Relaxed structures from a DFT study of B on Y's site in Y2O3 (Ia-3)

They can include metastable forms and reference structures, such as a clean host or a free molecule. Learned potentials proposed many of the starting structures, and made any amorphous part.

A periodic cell (BO96Y63, charge +4), relaxed in r2SCAN:
160
Lattice="-10.6087 -10.6087 0 -10.6087 0 -10.6087 0 -10.6087 -10.6087" pbc="T T T"
O -11.886 -11.841 -20.196
B -10.836 -10.882 -20.112
O -14.841 -14.38 -19.851
O -17.329 -16.959 -19.747
Y -13.62 -15.901 -18.563
Y -12.977 -10.645 -18.426
Y -15.935 -13.276 -18.216
Y -10.546 -8.002 -18.198
O -17.316 -14.875 -17.401
O -14.563 -11.679 -17.376
O -9.235 -9.612 -17.359
O -16.989 -19.738 -17.319
O -14.888 -17.411 -17.306
O -11.685 -12.137 -17.278
O -19.724 -17.335 -16.973
O -12.115 -9.239 -16.989
O -14.443 -14.546 -16.948
Y -15.924 -21.214 -15.925
Y -13.278 -18.217 -15.947
Y -15.93 -15.929 -15.911
Y -10.617 -15.885 -15.932
Y -18.563 -13.621 -15.904
Y -13.294 -12.954 -15.86
Y -10.619 -10.63 -15.854
Y -7.951 -8.315 -15.87
Y -10.601 -5.356 -15.943
O -14.405 -19.855 -14.879
O -12.11 -14.541 -14.856
O -9.124 -11.992 -14.851
O -14.418 -9.23 -14.867
O -17.403 -17.311 -14.847
O -11.675 -17.372 -14.58
O -16.979 -14.44 -14.518
O -14.909 -12.104 -14.51
O -9.569 -9.125 -14.514
O -11.652 -6.8 -14.533
O -14.539 -16.967 -14.437
O -19.859 -14.899 -14.431
O -9.228 -14.892 -14.405
O -12.007 -11.672 -14.394
O -6.657 -9.568 -14.407
Y -15.876 -18.568 -13.594
Y -10.605 -13.273 -13.58
Y -18.225 -15.94 -13.254
Y -12.953 -15.902 -13.268
Y -2.995 -10.665 -13.329
Y -12.911 -5.327 -13.256
Y -13.623 -10.611 -13.246
Y -8.287 -10.611 -13.239
Y -10.572 -18.389 -13.054
Y -15.952 -13.271 -12.913
Y -5.29 -13.255 -12.905
Y -10.607 -7.962 -12.902
O -11.692 -20.245 -12.14
O -9.195 -17.007 -12.099
O -14.563 -14.858 -12.121
O -17.516 -11.678 -12.071
O -6.636 -11.629 -12.085
O -12.004 -9.552 -12.095
O -9.225 -6.343 -12.08
O -11.678 -14.442 -11.98
O -9.548 -12.106 -11.977
O -14.903 -9.124 -11.978
O -4.036 -9.089 -11.982
O -6.325 -6.818 -11.981
O -11.539 -3.707 -11.978
O -12.076 -17.362 -11.693
O -6.765 -14.525 -11.652
O -17.429 -14.534 -11.596
O -14.517 -11.985 -11.634
O -3.751 -11.966 -11.649
O -9.111 -9.227 -11.637
O -12.099 -6.644 -11.63
Y -15.878 -15.947 -10.61
Y -10.625 -15.893 -10.601
Y -13.283 -13.591 -10.606
Y -7.94 -12.909 -10.603
Y -15.94 -10.576 -10.611
Y -10.607 -10.605 -10.607
Y -5.264 -10.608 -10.6
Y -13.268 -8.292 -10.607
Y -2.566 -8.341 -10.561
Y -7.937 -7.622 -10.599
Y -10.586 -5.313 -10.601
Y -13.231 -2.965 -10.631
Y -7.949 -18.172 -10.54
Y -18.483 -12.969 -10.518
O -9.115 -14.545 -9.577
O -12.111 -11.982 -9.573
O -17.472 -9.231 -9.592
O -6.727 -9.226 -9.578
O -14.437 -6.674 -9.559
O -3.723 -6.724 -9.588
O -9.118 -3.86 -9.515
O -9.549 -0.82 -9.297
O -9.615 -17.428 -9.231
O -14.886 -14.429 -9.232
O -17.063 -12.112 -9.204
O -6.311 -12.077 -9.228
O -0.658 -9.582 -9.211
O -11.67 -9.102 -9.231
O -9.54 -6.765 -9.227
O -11.989 -14.863 -9.127
O -9.217 -11.651 -9.115
O -14.576 -9.572 -9.126
O -3.81 -9.554 -9.103
O -6.642 -6.348 -9.1
O -11.99 -4.201 -9.111
Y -10.605 -13.25 -8.31
Y -5.267 -7.952 -8.297
Y -15.918 -7.947 -8.304
Y -10.626 -2.744 -8.226
Y -8.323 -15.899 -7.95
Y -12.924 -10.6 -7.975
Y -7.599 -10.6 -7.968
Y -2.973 -5.303 -7.956
Y -18.253 -10.551 -7.926
Y -8.259 -5.313 -7.937
Y -10.61 -7.938 -7.63
Y -5.309 -2.664 -7.603
O -14.546 -11.652 -6.81
O -9.219 -9.547 -6.807
O -1.355 -6.395 -6.828
O -11.992 -6.329 -6.822
O -6.671 -4.252 -6.776
O -9.577 -14.426 -6.673
O -11.638 -12.081 -6.688
O -6.318 -9.11 -6.694
O -4.245 -6.784 -6.681
O -9.539 -3.801 -6.667
O -9.113 -6.658 -6.356
O -3.799 -3.916 -6.361
O -6.822 -1.361 -6.366
O -6.831 -11.982 -6.325
O -12.088 -9.225 -6.348
Y -13.275 -12.9 -5.362
Y -7.923 -8.244 -5.369
Y -10.61 -10.579 -5.346
Y -5.304 -10.61 -5.304
Y -2.652 -7.614 -5.305
Y -5.284 -5.29 -5.301
Y -7.941 -2.986 -5.275
O -6.772 -6.669 -4.259
O -1.497 -3.933 -4.288
O -9.123 -12.006 -4.103
O -9.526 -9.063 -3.96
O -6.324 -3.796 -3.911
O -4.242 -1.479 -3.925
O -11.978 -11.652 -3.836
O -6.673 -9.539 -3.821
O -3.905 -6.333 -3.793
Y -10.708 -13.355 -3.142
Y -5.28 -7.926 -2.99
Y -8.242 -10.517 -2.803
Y -7.582 -5.291 -2.653
O -3.857 -4.227 -1.46
O -6.352 -6.805 -1.356
O -10.48 -10.349 -1.119
O -9.37 -9.389 -1.085
Y -5.285 -5.285 0

A periodic cell (BO96Y63, charge -2), relaxed in r2SCAN:
160
Lattice="-10.6087 -10.6087 0 -10.6087 0 -10.6087 0 -10.6087 -10.6087" pbc="T T T"
O -12.304 -12.166 -19.971
O -14.905 -14.462 -19.831
O -17.326 -16.972 -19.73
Y -12.906 -10.677 -18.603
Y -13.608 -15.954 -18.538
Y -15.892 -13.264 -18.22
Y -10.556 -7.951 -18.228
O -17.287 -14.859 -17.397
O -14.53 -11.628 -17.403
O -9.22 -9.54 -17.393
O -16.972 -19.723 -17.285
O -14.886 -17.423 -17.271
O -11.636 -12.101 -17.24
O -12.077 -9.213 -17.056
O -19.723 -17.296 -16.966
O -14.411 -14.526 -16.948
Y -15.89 -15.928 -15.911
Y -10.617 -15.858 -15.939
Y -18.571 -13.592 -15.898
Y -13.258 -12.896 -15.907
Y -15.924 -10.616 -15.888
Y -10.599 -10.606 -15.932
Y -5.331 -10.621 -15.903
Y -7.947 -8.301 -15.905
Y -10.613 -5.313 -15.909
Y -13.166 -18.302 -15.749
O -14.565 -19.836 -14.92
O -17.406 -17.281 -14.856
O -12.109 -14.476 -14.855
O -9.114 -11.974 -14.873
O -14.405 -9.239 -14.88
O -11.564 -17.213 -14.503
O -16.954 -14.405 -14.522
O -14.869 -12.099 -14.518
O -9.571 -9.115 -14.531
O -11.651 -6.832 -14.55
O -14.525 -16.932 -14.402
O -19.831 -14.899 -14.438
O -9.223 -14.839 -14.415
O -11.98 -11.615 -14.411
O -6.719 -9.56 -14.404
Y -15.91 -18.562 -13.614
Y -10.606 -13.243 -13.606
Y -12.916 -15.881 -13.253
Y -13.602 -10.605 -13.25
Y -8.305 -10.61 -13.254
Y -2.894 -10.508 -13.317
Y -12.927 -5.33 -13.262
Y -18.216 -15.894 -13.242
Y -10.792 -18.619 -13.036
Y -15.927 -13.243 -12.887
Y -5.279 -13.243 -12.913
Y -10.606 -7.968 -12.914
O -9.234 -16.966 -12.09
O -14.537 -14.85 -12.076
O -19.993 -12.3 -12.092
O -17.266 -11.606 -12.079
O -6.681 -11.645 -12.087
O -11.978 -9.58 -12.091
O -9.218 -6.372 -12.11
O -11.652 -14.398 -11.976
O -9.564 -12.101 -11.974
O -14.848 -9.105 -11.986
O -4.267 -9.126 -11.983
O -6.336 -6.791 -11.972
O -11.668 -3.863 -11.993
O -11.857 -20.324 -11.712
O -12.107 -6.715 -11.669
O -12.119 -17.285 -11.615
O -17.392 -14.526 -11.63
O -6.806 -14.536 -11.645
O -14.402 -11.979 -11.642
O -3.812 -11.998 -11.642
O -9.11 -9.238 -11.642
B -10.887 -20.095 -10.728
Y -8.011 -18.212 -10.573
Y -10.595 -15.902 -10.626
Y -13.26 -13.597 -10.588
Y -18.616 -12.906 -10.551
Y -7.95 -12.911 -10.599
Y -15.909 -10.602 -10.593
Y -10.608 -10.605 -10.593
Y -5.268 -10.647 -10.603
Y -13.258 -8.303 -10.596
Y -2.753 -8.241 -10.637
Y -7.945 -7.623 -10.602
Y -15.921 -5.322 -10.612
Y -10.616 -5.328 -10.602
Y -5.324 -5.277 -10.593
Y -13.263 -3.017 -10.595
O -12.094 -11.984 -9.551
O -17.432 -9.228 -9.606
O -14.437 -6.701 -9.562
O -3.832 -6.667 -9.551
O -9.123 -4 -9.591
O -9.114 -14.511 -9.546
O -6.782 -9.241 -9.543
O -0.793 -9.146 -9.465
O -9.573 -17.355 -9.21
O -14.86 -14.422 -9.212
O -16.877 -12.08 -9.221
O -6.351 -12.1 -9.211
O -11.645 -9.115 -9.234
O -9.553 -6.84 -9.225
O -11.98 -14.856 -9.1
O -9.229 -11.637 -9.096
O -14.537 -9.558 -9.1
O -3.877 -9.522 -9.116
O -6.681 -6.356 -9.102
O -12 -4.378 -9.133
O -9.104 -1.256 -8.908
Y -10.613 -13.239 -8.268
Y -15.919 -7.962 -8.275
Y -5.315 -7.957 -8.279
Y -10.635 -2.639 -8.33
Y -18.24 -10.638 -7.971
Y -8.315 -5.311 -7.954
Y -8.298 -15.887 -7.947
Y -12.926 -10.609 -7.939
Y -7.628 -10.602 -7.92
Y -2.99 -5.293 -7.946
Y -10.612 -7.958 -7.591
Y -5.303 -2.645 -7.601
O -14.538 -11.663 -6.781
O -11.984 -6.364 -6.758
O -1.364 -6.361 -6.817
O -6.678 -4.277 -6.799
O -9.568 -14.418 -6.67
O -9.242 -9.555 -6.723
O -6.349 -9.111 -6.655
O -4.255 -6.798 -6.682
O -9.552 -3.808 -6.694
O -11.665 -12.086 -6.644
O -12.121 -9.224 -6.407
O -6.789 -11.989 -6.341
O -9.112 -6.682 -6.322
O -3.809 -3.937 -6.335
O -6.8 -1.393 -6.345
Y -13.26 -12.93 -5.279
Y -7.961 -8.313 -5.253
Y -2.647 -7.63 -5.327
Y -5.307 -5.306 -5.293
Y -7.96 -2.994 -5.322
Y -10.71 -10.528 -5.182
O -9.116 -11.959 -4.263
O -1.51 -3.982 -4.276
O -6.79 -6.687 -4.247
O -6.341 -3.808 -3.926
O -4.244 -1.467 -3.912
O -11.991 -11.753 -3.758
O -6.675 -9.601 -3.771
O -9.469 -9.109 -3.778
O -3.925 -6.377 -3.825
Y -10.593 -13.299 -2.956
Y -5.31 -7.971 -2.985
Y -8.363 -10.707 -2.586
Y -7.633 -5.31 -2.643
O -3.955 -4.299 -1.517
O -6.379 -6.83 -1.369
O -9.597 -9.238 -0.581

A periodic cell (BO96Y63, charge -1, atomic moments summing to 0.5 μB), relaxed in r2SCAN:
160
Lattice="-10.6087 -10.6087 0 -10.6087 0 -10.6087 0 -10.6087 -10.6087" pbc="T T T"
O -12.255 -12.093 -19.987
O -14.892 -14.447 -19.825
O -17.303 -16.989 -19.717
Y -13.598 -15.92 -18.563
Y -12.899 -10.559 -18.609
Y -15.892 -13.252 -18.214
Y -10.644 -7.944 -18.209
O -17.283 -14.863 -17.397
O -14.535 -11.642 -17.396
O -9.22 -9.515 -17.42
O -16.975 -19.752 -17.303
O -14.879 -17.422 -17.282
O -11.659 -12.1 -17.26
O -19.709 -17.247 -16.913
O -14.411 -14.54 -16.948
O -12.067 -9.222 -16.866
Y -10.564 -10.642 -15.952
Y -13.27 -18.235 -15.89
Y -15.901 -15.919 -15.911
Y -10.626 -15.925 -15.909
Y -18.551 -13.608 -15.906
Y -13.243 -12.906 -15.923
Y -7.962 -8.297 -15.915
Y -10.6 -5.286 -15.885
O -14.435 -19.841 -14.873
O -17.408 -17.287 -14.87
O -12.111 -14.543 -14.857
O -9.099 -12.001 -14.821
O -14.407 -9.214 -14.85
O -11.654 -17.435 -14.515
O -16.948 -14.423 -14.533
O -14.864 -12.086 -14.535
O -9.553 -9.113 -14.528
O -11.645 -6.768 -14.509
O -14.535 -16.958 -14.409
O -9.248 -14.89 -14.42
O -19.843 -14.817 -14.372
O -11.973 -11.66 -14.408
O -6.69 -9.568 -14.423
Y -15.921 -18.581 -13.6
Y -10.607 -13.266 -13.597
Y -18.221 -15.924 -13.266
Y -13.584 -10.608 -13.266
Y -8.3 -10.613 -13.253
Y -12.909 -15.922 -13.249
Y -3.021 -10.606 -13.235
Y -12.917 -5.286 -13.239
Y -10.683 -18.618 -12.902
Y -15.873 -13.271 -12.936
Y -5.324 -13.279 -12.928
Y -10.606 -7.957 -12.918
O -12.149 -20.006 -12.276
O -9.216 -17.075 -12.071
O -14.524 -14.871 -12.1
O -17.284 -11.675 -12.119
O -6.707 -11.684 -12.099
O -11.985 -9.56 -12.091
O -9.235 -6.341 -12.101
O -11.634 -14.426 -11.972
O -9.579 -12.105 -11.965
O -4.364 -9.155 -11.988
O -14.865 -9.121 -11.977
O -6.36 -6.792 -11.99
O -11.633 -3.771 -11.962
O -20.169 -11.863 -11.897
O -17.386 -14.54 -11.669
O -14.407 -11.993 -11.652
O -3.847 -12.013 -11.651
O -12.103 -17.255 -11.63
O -6.822 -14.564 -11.65
O -9.123 -9.227 -11.643
O -12.107 -6.671 -11.641
B -20.046 -10.803 -10.957
Y -10.605 -15.946 -10.596
Y -13.249 -13.618 -10.601
Y -18.463 -12.978 -10.597
Y -7.964 -12.931 -10.602
Y -15.897 -10.611 -10.6
Y -10.604 -10.611 -10.604
Y -5.322 -10.626 -10.604
Y -13.254 -8.301 -10.601
Y -2.636 -8.336 -10.623
Y -7.964 -7.606 -10.605
Y -15.917 -5.316 -10.606
Y -10.625 -5.287 -10.591
Y -5.29 -5.328 -10.608
Y -13.264 -2.962 -10.556
Y -7.958 -18.252 -10.542
O -9.22 -0.594 -9.659
O -12.101 -11.995 -9.556
O -17.383 -9.253 -9.576
O -6.839 -9.234 -9.556
O -14.427 -6.699 -9.558
O -3.84 -6.685 -9.576
O -9.126 -3.853 -9.591
O -9.118 -14.541 -9.55
O -9.539 -17.398 -9.203
O -14.869 -14.424 -9.231
O -16.971 -12.128 -9.229
O -6.374 -12.123 -9.209
O -11.647 -9.115 -9.22
O -9.576 -6.779 -9.227
O -11.984 -14.886 -9.109
O -9.239 -11.655 -9.102
O -14.523 -9.583 -9.113
O -3.999 -9.595 -9.116
O -1.267 -8.877 -9.073
O -6.701 -6.334 -9.125
O -11.97 -4.298 -9.094
Y -10.608 -13.272 -8.295
Y -15.914 -7.985 -8.291
Y -5.31 -7.962 -8.317
Y -10.617 -2.537 -8.313
Y -8.335 -5.282 -7.959
Y -2.999 -5.334 -7.959
Y -8.298 -15.913 -7.937
Y -18.285 -10.647 -7.924
Y -12.903 -10.616 -7.949
Y -7.616 -10.615 -7.948
Y -10.61 -7.955 -7.605
Y -5.295 -2.658 -7.594
O -14.507 -11.657 -6.801
O -9.234 -9.571 -6.775
O -12.002 -6.383 -6.783
O -6.699 -4.266 -6.811
O -9.556 -14.402 -6.663
O -11.629 -12.097 -6.669
O -6.353 -9.11 -6.686
O -4.266 -6.81 -6.679
O -1.38 -6.298 -6.748
O -9.656 -3.895 -6.706
O -9.112 -6.695 -6.35
O -6.794 -11.977 -6.316
O -12.095 -9.24 -6.33
O -3.807 -3.935 -6.343
O -6.715 -1.385 -6.319
Y -8.024 -2.959 -5.393
Y -13.262 -12.915 -5.3
Y -10.622 -10.598 -5.29
Y -5.256 -10.587 -5.333
Y -7.94 -8.279 -5.321
Y -2.631 -7.602 -5.292
Y -5.321 -5.292 -5.302
Y -5.3 -0.006 -5.301
O -6.789 -6.686 -4.251
O -9.106 -11.987 -4.224
O -1.47 -3.887 -4.216
O -9.509 -9.119 -3.887
O -6.384 -3.82 -3.939
O -4.267 -1.525 -3.94
O -11.986 -11.652 -3.811
O -6.64 -9.543 -3.829
O -3.92 -6.325 -3.802
Y -10.646 -13.221 -2.958
Y -5.277 -7.935 -2.987
Y -8.211 -10.609 -2.775
Y -7.638 -5.321 -2.656
O -3.944 -4.281 -1.489
O -6.366 -6.833 -1.358
O -9.161 -9.537 -0.88

A periodic cell (BO96Y63, charge +3, atomic moments summing to 0.9 μB), relaxed in r2SCAN:
160
Lattice="-10.6087 -10.6087 0 -10.6087 0 -10.6087 0 -10.6087 -10.6087" pbc="T T T"
O -11.901 -11.99 -20.256
O -14.873 -14.426 -19.861
O -17.323 -16.966 -19.735
Y -13.637 -15.934 -18.561
Y -12.914 -10.587 -18.556
Y -10.564 -7.922 -18.257
Y -15.92 -13.255 -18.235
O -14.506 -11.618 -17.45
O -9.234 -9.623 -17.496
O -17.295 -14.859 -17.419
O -11.653 -12.098 -17.374
O -16.932 -19.727 -17.288
O -14.883 -17.414 -17.304
O -12.103 -9.22 -17.091
O -19.734 -17.324 -16.989
O -14.426 -14.524 -16.973
Y -13.275 -18.22 -15.925
Y -15.922 -15.904 -15.924
Y -10.607 -15.92 -15.895
Y -18.566 -13.6 -15.917
Y -13.269 -12.911 -15.926
Y -10.6 -10.618 -15.929
Y -5.261 -10.611 -15.855
Y -7.951 -8.289 -15.895
O -17.408 -17.302 -14.883
O -12.104 -14.516 -14.888
O -9.129 -11.975 -14.888
O -14.419 -9.235 -14.886
O -14.368 -19.851 -14.815
O -14.863 -12.11 -14.556
O -9.569 -9.118 -14.576
O -11.658 -6.819 -14.561
O -11.68 -17.388 -14.545
O -16.963 -14.426 -14.545
O -11.988 -11.631 -14.469
O -14.546 -16.947 -14.435
O -19.844 -14.89 -14.444
O -9.232 -14.867 -14.398
O -6.672 -9.55 -14.419
Y -15.898 -18.557 -13.604
Y -10.615 -13.245 -13.61
Y -18.225 -15.93 -13.291
Y -12.955 -15.863 -13.281
Y -13.605 -10.607 -13.27
Y -8.296 -10.604 -13.264
Y -12.913 -5.343 -13.291
Y -2.947 -10.643 -13.208
Y -10.638 -18.445 -12.971
Y -15.904 -13.255 -12.95
Y -5.318 -13.256 -12.903
Y -10.61 -7.971 -12.931
O -9.236 -16.997 -12.115
O -14.552 -14.855 -12.102
O -17.299 -11.655 -12.104
O -6.661 -11.63 -12.1
O -11.99 -9.57 -12.111
O -9.226 -6.35 -12.105
O -11.672 -14.396 -11.998
O -20.056 -12.265 -12.037
O -9.557 -12.091 -11.997
O -14.884 -9.133 -11.985
O -4.203 -9.109 -11.982
O -6.331 -6.801 -11.986
O -11.66 -3.848 -11.996
O -11.842 -20.176 -11.852
O -12.135 -17.272 -11.681
O -17.408 -14.554 -11.679
O -14.441 -11.98 -11.658
O -9.11 -9.225 -11.667
O -12.091 -6.696 -11.657
O -6.799 -14.533 -11.648
O -3.77 -11.994 -11.584
B -10.892 -20.05 -10.802
Y -18.537 -13.027 -10.704
Y -13.303 -3.098 -10.691
Y -15.918 -15.899 -10.604
Y -10.63 -15.862 -10.617
Y -5.333 -15.929 -10.616
Y -13.274 -13.58 -10.607
Y -7.961 -12.9 -10.608
Y -15.929 -10.614 -10.626
Y -10.609 -10.601 -10.608
Y -5.31 -10.604 -10.592
Y -13.262 -8.313 -10.615
Y -2.756 -8.205 -10.611
Y -7.945 -7.618 -10.612
Y -10.597 -5.344 -10.636
Y -7.993 -18.199 -10.549
O -10.556 -1.085 -9.825
O -9.129 -14.513 -9.579
O -12.106 -11.974 -9.559
O -17.434 -9.224 -9.58
O -6.771 -9.221 -9.55
O -14.437 -6.69 -9.579
O -0.831 -9.138 -9.537
O -3.828 -6.641 -9.543
O -9.127 -3.874 -9.498
O -9.592 -17.346 -9.233
O -14.904 -14.374 -9.23
O -17.171 -12.09 -9.195
O -6.342 -12.082 -9.233
O -11.659 -9.108 -9.226
O -9.551 -6.784 -9.227
O -12 -14.852 -9.124
O -9.229 -11.636 -9.112
O -14.559 -9.584 -9.119
O -3.86 -9.516 -9.11
O -6.678 -6.34 -9.107
O -12.02 -4.284 -9.131
Y -10.614 -13.239 -8.298
Y -15.896 -7.942 -8.327
Y -5.319 -7.936 -8.266
Y -10.68 -2.866 -8.229
Y -8.311 -15.875 -7.961
Y -12.923 -10.603 -7.951
Y -7.619 -10.599 -7.943
Y -18.104 -10.511 -7.863
Y -8.275 -5.332 -7.924
Y -3.002 -5.264 -7.94
Y -10.608 -7.953 -7.607
Y -5.331 -2.645 -7.596
O -14.547 -11.647 -6.779
O -9.232 -9.562 -6.754
O -1.374 -6.362 -6.836
O -11.989 -6.328 -6.802
O -6.688 -4.248 -6.771
O -9.571 -14.418 -6.686
O -11.653 -12.091 -6.662
O -6.352 -9.101 -6.656
O -4.26 -6.771 -6.678
O -9.564 -3.829 -6.651
O -6.789 -11.985 -6.353
O -12.098 -9.222 -6.338
O -9.113 -6.691 -6.324
O -3.829 -3.901 -6.339
O -6.787 -1.35 -6.304
Y -10.617 -15.918 -5.323
Y -13.257 -12.913 -5.296
Y -10.619 -10.604 -5.296
Y -5.323 -10.608 -5.292
Y -7.958 -8.313 -5.266
Y -2.666 -7.616 -5.327
Y -5.301 -5.301 -5.286
Y -7.948 -2.993 -5.273
O -1.503 -3.943 -4.277
O -9.1 -11.972 -4.236
O -6.796 -6.685 -4.249
O -6.341 -3.799 -3.906
O -4.218 -1.466 -3.86
O -11.967 -11.636 -3.771
O -6.716 -9.599 -3.767
O -9.569 -9.121 -3.812
O -3.927 -6.369 -3.814
Y -10.615 -13.296 -2.996
Y -5.317 -7.972 -2.988
Y -8.379 -10.668 -2.609
Y -7.609 -5.307 -2.649
O -3.926 -4.277 -1.501
O -6.385 -6.825 -1.361
O -9.584 -9.212 -0.604

A periodic cell (BO48Y31), relaxed in r2SCAN:
80
Lattice="0 0 -10.6087 0 10.6087 0 10.6087 0 0" pbc="T T T"
Y 5.335 10.577 -10.588
Y 2.652 2.995 -10.541
B 0.586 0.592 -10.007
O 3.863 1.382 -9.552
O 6.813 3.883 -9.59
O 1.468 6.792 -9.527
O 10.068 1.208 -9.392
O 8.884 9.041 -9.362
O 1.212 10.089 -9.387
O 1.042 3.853 -9.199
O 6.311 6.752 -9.236
O 4.199 9.131 -9.196
O 6.799 1.055 -9.121
O 3.907 4.244 -9.106
O 9.249 6.289 -9.1
Y 10.514 7.985 -8.355
Y 5.345 2.642 -8.311
Y 7.606 5.274 -7.968
Y 8.318 10.527 -7.953
Y 3.002 0.04 -7.945
Y 2.283 5.336 -7.942
Y 0.05 2.64 -7.59
Y 5.294 7.938 -7.617
O 9.227 4.218 -6.808
O 3.911 6.336 -6.787
O 6.678 9.555 -6.799
O 1.392 1.032 -6.731
O 4.252 1.474 -6.687
O 6.347 3.792 -6.68
O 1.004 6.801 -6.696
O 9.604 9.106 -6.634
O 9.135 1.384 -6.401
O 6.781 6.659 -6.359
O 3.784 9.216 -6.362
O 1.485 3.896 -6.34
Y 7.95 2.966 -5.296
Y 5.295 5.284 -5.295
Y 10.583 5.292 -5.313
Y 2.625 7.596 -5.304
Y 7.945 8.271 -5.304
Y 5.277 10.572 -5.288
Y 10.582 10.605 -5.262
Y 2.653 2.272 -5.248
O 6.766 1.346 -4.283
O 9.072 6.633 -4.276
O 1.487 9.239 -4.295
O 3.803 3.901 -4.244
O 9.568 3.784 -3.913
O 4.235 6.773 -3.92
O 6.317 9.063 -3.949
O 3.896 0.992 -3.781
O 1.066 1.459 -3.794
O 6.671 4.222 -3.81
O 1.357 6.301 -3.827
O 9.205 9.533 -3.813
Y 5.289 2.613 -2.986
Y 10.588 7.922 -2.996
Y 7.595 10.58 -2.659
Y 2.977 5.286 -2.641
Y 8.283 5.277 -2.646
Y 2.236 10.504 -2.595
Y 10.545 2.629 -2.269
Y 5.292 7.937 -2.309
O 9.055 1.219 -1.716
O 1.399 4.188 -1.452
O 6.644 6.306 -1.52
O 1.234 8.87 -1.541
O 3.96 9.598 -1.476
O 4.23 3.771 -1.367
O 9.542 6.771 -1.386
O 6.301 1.48 -1.344
O 9.119 3.947 -0.986
O 3.796 6.672 -1.024
O 6.782 9.196 -1.049
O 1.201 1.214 -0.516
Y 8.009 2.22 -0.077
Y 0.005 5.322 -0.008
Y 5.304 5.264 -0.012
Y 7.931 7.586 -0.002
Y 2.642 8.312 -0.048

A periodic cell (BO48Y31, charge +4), relaxed in r2SCAN:
80
Lattice="0 0 -10.6087 0 10.6087 0 10.6087 0 0" pbc="T T T"
Y 8.027 2.275 -10.558
Y 2.789 3.127 -10.523
O 3.792 1.396 -9.65
O 6.887 3.904 -9.6
O 1.504 6.762 -9.577
O 9.336 9.411 -9.602
B 10.388 10.39 -9.54
O 6.409 6.867 -9.272
O 4.137 9.138 -9.263
O 9.93 1.09 -9.237
O 1.074 3.831 -9.24
O 9.266 6.406 -9.152
O 1.063 9.854 -9.231
O 6.744 1.052 -9.125
O 3.973 4.303 -9.131
Y 5.362 2.682 -8.309
Y 0.01 7.904 -8.27
Y 7.647 5.336 -7.976
Y 2.976 0.069 -7.947
Y 2.335 5.341 -7.945
Y 8.253 10.598 -7.858
Y 0.087 2.652 -7.608
Y 5.282 7.951 -7.647
O 9.274 4.26 -6.849
O 3.94 6.357 -6.803
O 6.665 9.544 -6.816
O 1.41 1.056 -6.735
O 4.264 1.504 -6.749
O 6.373 3.826 -6.718
O 1.068 6.803 -6.689
O 9.56 9.118 -6.7
O 9.136 1.392 -6.398
O 1.519 3.928 -6.367
O 6.795 6.69 -6.39
O 3.79 9.264 -6.37
Y 5.331 0.022 -5.35
Y 7.965 3.018 -5.354
Y 10.601 0.005 -5.323
Y 2.721 2.365 -5.312
Y 0.024 5.311 -5.338
Y 5.336 5.318 -5.318
Y 2.696 7.592 -5.311
Y 7.929 8.271 -5.33
O 6.854 1.375 -4.281
O 9.132 6.689 -4.265
O 1.511 9.201 -4.271
O 3.87 3.935 -4.243
O 9.591 3.821 -3.956
O 4.282 6.8 -3.912
O 6.347 9.139 -3.925
O 9.219 9.554 -3.876
O 4.006 1.075 -3.845
O 1.139 1.492 -3.841
O 6.731 4.278 -3.834
O 1.381 6.338 -3.789
Y 10.544 7.936 -3.072
Y 5.396 2.688 -2.997
Y 2.425 10.56 -2.894
Y 3.038 5.304 -2.666
Y 8.304 5.311 -2.66
Y 7.62 10.541 -2.723
Y 0.004 2.76 -2.434
Y 5.309 7.961 -2.31
O 9.588 0.817 -1.545
O 1.445 4.096 -1.495
O 6.747 6.409 -1.491
O 3.849 9.592 -1.502
O 0.719 9.659 -1.535
O 6.558 1.512 -1.375
O 4.338 3.836 -1.362
O 9.641 6.81 -1.391
O 9.166 3.85 -1.067
O 3.801 6.737 -1.012
O 6.794 9.259 -1.04
O 0.208 0.27 -0.917
Y 5.327 0.023 -0.022
Y 0.027 5.305 -0.007
Y 5.388 5.355 -0.017
Y 8.016 7.683 -0.043
Y 2.645 8.359 -0.018

A periodic cell (BO48Y31, charge -2), relaxed in r2SCAN:
80
Lattice="0 0 -10.6087 0 10.6087 0 10.6087 0 0" pbc="T T T"
Y 2.639 8.349 -10.493
O 6.801 3.924 -9.606
O 1.505 6.661 -9.6
O 3.804 1.397 -9.549
O 8.955 9.108 -9.354
O 6.37 6.803 -9.251
O 1.089 3.812 -9.229
O 9.242 6.302 -9.168
O 4.304 9.106 -9.24
O 6.636 1.014 -9.145
O 9.372 1.705 -9.11
O 3.971 4.298 -9.109
O 1.534 9.365 -8.886
Y 5.331 2.653 -8.327
Y 10.587 7.992 -8.307
Y 8.34 0.049 -8.015
Y 2.324 5.319 -7.982
Y 7.641 5.293 -8.013
Y 3.008 0.002 -7.945
Y 0.005 2.641 -7.65
Y 5.355 7.969 -7.633
O 1.413 1.061 -6.81
O 9.252 4.271 -6.802
O 3.95 6.365 -6.81
O 6.699 9.591 -6.8
O 4.306 1.518 -6.672
O 6.376 3.806 -6.695
O 1.053 6.789 -6.686
O 9.604 9.125 -6.655
O 1.537 3.948 -6.358
O 6.818 6.676 -6.379
O 9.166 1.385 -6.293
O 3.844 9.238 -6.324
Y 7.953 8.329 -5.357
Y 0.021 0.009 -5.329
Y 5.351 0.01 -5.301
Y 2.678 2.326 -5.335
Y 7.993 2.983 -5.294
Y 0.026 5.278 -5.339
Y 5.331 5.302 -5.324
Y 2.664 7.619 -5.325
O 6.819 1.37 -4.263
O 3.836 3.934 -4.274
O 9.114 6.678 -4.307
O 1.489 9.199 -4.182
O 1.061 1.514 -4.001
O 9.601 3.835 -3.941
O 4.267 6.799 -3.945
O 6.346 9.091 -3.934
O 9.224 9.546 -3.919
O 3.942 1.042 -3.827
O 6.7 4.256 -3.825
O 1.393 6.335 -3.841
Y 10.531 7.889 -3.126
Y 5.333 2.638 -3.002
Y 2.33 0.093 -2.674
Y 8.321 5.273 -2.651
Y 3.022 5.317 -2.646
Y 7.706 10.55 -2.588
Y 0.063 2.648 -2.306
Y 5.272 7.971 -2.302
O 9.147 1.271 -1.72
O 1.417 4.343 -1.485
O 6.693 6.365 -1.546
O 3.799 9.54 -1.475
O 6.301 1.454 -1.398
O 4.311 3.849 -1.398
O 9.641 6.728 -1.45
O 1.736 1.558 -1.274
O 0.722 9.334 -1.181
B 10.061 9.49 -1.07
O 9.13 3.962 -1.042
O 3.805 6.711 -1.022
O 6.686 9.217 -1.037
Y 8.014 2.286 -0.051
Y 8.034 7.695 -0.07
Y 5.279 0.026 -0.016
Y 2.68 3.013 -0.023
Y 0.015 5.282 -0.002
Y 5.341 5.332 -0.012
